Relaxed structures: In

The crystal structure of In was changed from Pm-3m to R-3m, C2/m or bcc. The composition was held, and the atoms and the lattice relaxed within each structure's symmetry.

In (Pm-3m), unstable to distortion according to a learned potential, relaxed in PBE (GPAW):
{"group": "Pm-3m", "cell": {"a": 3.069}, "sites": [["In", "1b", 0.5, 0.5, 0.5]]}
